Relaxed structures: CO2

In CO2, every O atom was replaced by S, Se or Te. Each began in the structure of CO2, and the atoms and the lattice relaxed within its symmetry.

CO2 (Pa-3), relaxed in HSE06+D3 (VASP):
{"group": "Pa-3", "cell": {"a": 5.68}, "sites": [["C", "4a", 0, 0, 0], ["O", "8c", 0.1181, 0.1181, 0.1181]]}

CO2 (Pa-3), relaxed in rev-vdW-DF2 (VASP):
{"group": "Pa-3", "cell": {"a": 5.542}, "sites": [["C", "4a", 0, 0, 0], ["O", "8c", 0.1223, 0.1223, 0.1223]]}

CO2 (Pa-3), relaxed in r2SCAN+D3(BJ) (VASP):
{"group": "Pa-3", "cell": {"a": 5.456}, "sites": [["C", "4a", 0, 0, 0], ["O", "8c", 0.1235, 0.1235, 0.1235]]}

CO2 (Pa-3), relaxed in LDA (Quantum ESPRESSO):
{"group": "Pa-3", "cell": {"a": 5.254}, "sites": [["C", "4a", 0, 0, 0], ["O", "8c", 0.1275, 0.1275, 0.1275]]}

CO2 (Pa-3), relaxed in SCAN+rVV10 (VASP):
{"group": "Pa-3", "cell": {"a": 5.368}, "sites": [["C", "4a", 0, 0, 0], ["O", "8c", 0.1252, 0.1252, 0.1252]]}

CO2 (Pa-3), relaxed in optB88-vdW (SIESTA):
{"group": "Pa-3", "cell": {"a": 5.409}, "sites": [["C", "4a", 0, 0, 0], ["O", "8c", 0.1272, 0.1272, 0.1272]]}

CS2 (Pa-3), relaxed in HSE06+D3 (VASP):
{"group": "Pa-3", "cell": {"a": 7.169}, "sites": [["C", "4a", 0, 0, 0], ["S", "8c", 0.1242, 0.1242, 0.1242]]}

CS2 (Pa-3), relaxed in rev-vdW-DF2 (VASP):
{"group": "Pa-3", "cell": {"a": 6.782}, "sites": [["C", "4a", 0, 0, 0], ["S", "8c", 0.1325, 0.1325, 0.1325]]}

CS2 (Pa-3), relaxed in SCAN+rVV10 (VASP):
{"group": "Pa-3", "cell": {"a": 6.738}, "sites": [["C", "4a", 0, 0, 0], ["S", "8c", 0.1323, 0.1323, 0.1323]]}

CS2 (Pa-3), relaxed in r2SCAN+rVV10 (VASP):
{"group": "Pa-3", "cell": {"a": 6.764}, "sites": [["C", "4a", 0, 0, 0], ["S", "8c", 0.1321, 0.1321, 0.1321]]}

CSe2 (Pa-3), relaxed in HSE06+D3 (VASP):
{"group": "Pa-3", "cell": {"a": 7.454}, "sites": [["C", "4a", 0, 0, 0], ["Se", "8c", 0.1307, 0.1307, 0.1307]]}

CSe2 (Pa-3), relaxed in rev-vdW-DF2 (VASP):
{"group": "Pa-3", "cell": {"a": 7.071}, "sites": [["C", "4a", 0, 0, 0], ["Se", "8c", 0.1396, 0.1396, 0.1396]]}

CSe2 (Pa-3), relaxed in r2SCAN+D3(BJ) (VASP):
{"group": "Pa-3", "cell": {"a": 7.108}, "sites": [["C", "4a", 0, 0, 0], ["Se", "8c", 0.1376, 0.1376, 0.1376]]}

CSe2 (Pa-3), relaxed in SCAN+rVV10 (VASP):
{"group": "Pa-3", "cell": {"a": 7.056}, "sites": [["C", "4a", 0, 0, 0], ["Se", "8c", 0.1386, 0.1386, 0.1386]]}

CTe2 (Pa-3), relaxed in LDA (Quantum ESPRESSO):
{"group": "Pa-3", "cell": {"a": 7.161}, "sites": [["C", "4a", 0, 0, 0], ["Te", "8c", 0.1539, 0.1539, 0.1539]]}

CTe2 (Pa-3), relaxed in SCAN+rVV10 (VASP):
{"group": "Pa-3", "cell": {"a": 7.486}, "sites": [["C", "4a", 0, 0, 0], ["Te", "8c", 0.1474, 0.1474, 0.1474]]}
